Sn5Si3 (P-43m)

Sn5Si3 was built from Si (Fd-3m) by replacing 62.5% of the Si by Sn in an ordered pattern.

Method
Structure relaxed by PBE in our DFT code. Also run on that structure: the hybrid HSE06 (VASP). Relaxed separately: the machine-learned potential PET-OMat-S and r2SCAN (our DFT code).

Computing times, on virtual CPUs of a shared Intel Xeon (Granite Rapids) server
Method | k-points | One run
PBE (our DFT code) | 7×7×7 | 60 s on 1 CPU
r2SCAN (our DFT code) | 7×7×7 | 82 s on 1 CPU
HSE06 (VASP) | 4×4×4 | not given
PET-OMat-S | n/a | under 1 s on 1 CPU
One run is the wall time to compute the 8-atom cell from scratch, at fixed geometry with those k-points, plus any analysis of its bands, orbitals and charges, which differs between methods.

Structure
{"space_group": "P-43m (No. 215)", "abc_angstrom": [6.215, 6.215, 6.215], "angles": [90, 90, 90], "sites": [["Sn", "4e", 0.26, 0.26, 0.74], ["Si", "3c", 0, 0.5, 0.5], ["Sn", "1a", 0, 0, 0]]}

Properties
Band gap (eV): PBE gives 0.00, HSE06 gives 0.24, r2SCAN gives 0.13
Formation energy (eV/atom): PBE gives 0.142, PET-OMat-S gives 0.145, r2SCAN gives 0.141
Volume per atom (Å³): PBE gives 30.00, PET-OMat-S gives 30.04, r2SCAN gives 29.13
Bulk modulus (GPa): PBE gives 49, PET-OMat-S gives 46, r2SCAN gives 57
Shear modulus (GPa): PBE gives 31, PET-OMat-S gives 31, r2SCAN gives 36

It has no band gap in PBE.

Stability
At 0 K, PBE finds no imaginary vibration at the zone centre. In PBE it is unstable against its elements.